Relaxed structures: Ni3Se2

In Ni3Se2, every Ni atom was replaced by Fe, Co, Cu or Pd. Each began in the structure of Ni3Se2, and the atoms and the lattice relaxed within its symmetry.

Ni3Se2 (Cmcm), relaxed in PBEsol (GPAW):
{"group": "Cmcm", "cell": {"a": 3.413, "b": 11.311, "c": 6.957}, "sites": [["Ni", "4c", 0, 0.4658, 0.75], ["Ni", "8f", 0, 0.3364, 0.0657], ["Se", "4a", 0, 0, 0], ["Se", "4c", 0, 0.2588, 0.75]]}

Ni3Se2 (Cmcm), relaxed in vdW-DF3-opt2 (Quantum ESPRESSO):
{"group": "Cmcm", "cell": {"a": 3.448, "b": 11.402, "c": 7.011}, "sites": [["Ni", "4c", 0, 0.4662, 0.75], ["Ni", "8f", 0, 0.3368, 0.0666], ["Se", "4a", 0, 0, 0], ["Se", "4c", 0, 0.2593, 0.75]]}

Pd3Se2 (Cmcm), relaxed in PBEsol (GPAW):
{"group": "Cmcm", "cell": {"a": 3.569, "b": 12.128, "c": 7.751}, "sites": [["Pd", "4c", 0, 0.4653, 0.75], ["Pd", "8f", 0, 0.3353, 0.0662], ["Se", "4a", 0, 0, 0], ["Se", "4c", 0, 0.2603, 0.75]]}

Pd3Se2 (Cmcm), relaxed in vdW-DF3-opt2 (Quantum ESPRESSO):
{"group": "Cmcm", "cell": {"a": 3.593, "b": 12.237, "c": 7.836}, "sites": [["Pd", "4c", 0, 0.4654, 0.75], ["Pd", "8f", 0, 0.3355, 0.0667], ["Se", "4a", 0, 0, 0], ["Se", "4c", 0, 0.2606, 0.75]]}

Pd3Se2 (Cmcm), held on the lattice of Ni3Se2, relaxed in PBEsol (GPAW):
{"group": "Cmcm", "cell": {"a": 3.413, "b": 11.311, "c": 6.957}, "sites": [["Pd", "4c", 0, 0.4656, 0.75], ["Pd", "8f", 0, 0.3352, 0.0631], ["Se", "4a", 0, 0, 0], ["Se", "4c", 0, 0.2569, 0.75]]}
